Sc4SiGe3O14 (R-3m)

This crystal was built from Sc2Si2O7 (Fd-3m) by replacing 75% of the Si by Ge in an ordered pattern.

How was it computed?
We optimised the atoms and lattice with plane-wave r2SCAN in VASP, keeping the symmetry. We then ran the hybrid HSE06 (VASP) and OFR2 (VASP) on the result. For comparison we relaxed it with PBEsol (VASP).

Computing times, on virtual CPUs of a shared Intel Xeon server
Method | k-points | One run
r2SCAN (VASP) | 4×4×4 | 5.5 min on 2 CPUs
PBEsol (VASP) | 4×4×4 | 3.7 min on 1 CPU
OFR2 (VASP) | 4×4×4 | 6.5 min on 1 CPU
r2SCAN0 (VASP) | 2×2×2 | 6.5 min on 12 CPUs
HSE06 (VASP) | 2×2×2 | 4.6 min on 12 CPUs
One run is the wall time to compute the 22-atom cell from scratch, at fixed geometry with those k-points, plus any analysis of its bands, orbitals and charges, which differs between methods.

A machine-learned potential finds that this structure, once disturbed, distorts and gains at least 6 meV per atom. Optical values are for the mean permittivity over polarisations, from direct transitions, broadened by 0.1 eV or more, and lack excitons, local fields and phonons. They have a k-mesh of their own (6×6×6), which can leave them a few per cent off. For HSE06 they come from the transitions of r2SCAN, all moved by the difference between the direct gaps, which can jump by a few tenths of an eV where that gap changes its k-point or its bands. The onset of absorption is not the band gap. In tests on known crystals, it was typically 23% too low in PBEsol and 8% too low in r2SCAN, but 9% too high with the hybrid HSE06. In tests on transparent crystals, the index at 589 nm was typically 11% too high in PBEsol and 6% too high in r2SCAN, and 3 or 4% off with the hybrid HSE06. OFR2 is an orbital-free form of r2SCAN, made for metals, which takes the density's Laplacian in place of the kinetic energy density. OFR2 typically makes a semiconductor's gap 1.0 eV too narrow.

Where are the atoms?
{"space_group": "R-3m (No. 166, hexagonal axes)", "abc_angstrom": [6.755, 6.755, 16.513], "angles": [90, 90, 120], "sites": [["O", "6c", 0, 0, 0.374], ["O", "18h", 0.1382, 0.2765, 0.1968], ["O", "18h", 0.2607, 0.1303, 0.056], ["Ge", "9d", 0, 0.5, 0.5], ["Si", "3a", 0, 0, 0], ["Sc", "9e", 0, 0.5, 0], ["Sc", "3b", 0, 0, 0.5]]}

Sc has 8 O at 2.06 to 2.38 Å; Si has 6 O at 1.78 Å; Ge has 6 O at 1.87 to 1.88 Å.

What does the calculation predict?
Property | r2SCAN | HSE06 | PBEsol | OFR2
Band gap (eV) | 4.13 | 5.48 | 3.64 | 3.74
Formation energy (eV/atom) | −2.964 | n/a | −2.815 | n/a
Volume per atom (Å³) | 9.89 | n/a | 9.85 | n/a
Onset of strong absorption (10 per μm), in eV | 5.15 | 6.34 | 4.59 | 4.69
Reflectance at 589 nm (%) | 12.7 | 10.9 | 15.0 | 14.4
Refractive index at 589 nm | 2.11 | 1.99 | 2.26 | 2.22

In r2SCAN the gap is indirect; the valence edge is mainly O p; the conduction edge is mainly Sc d.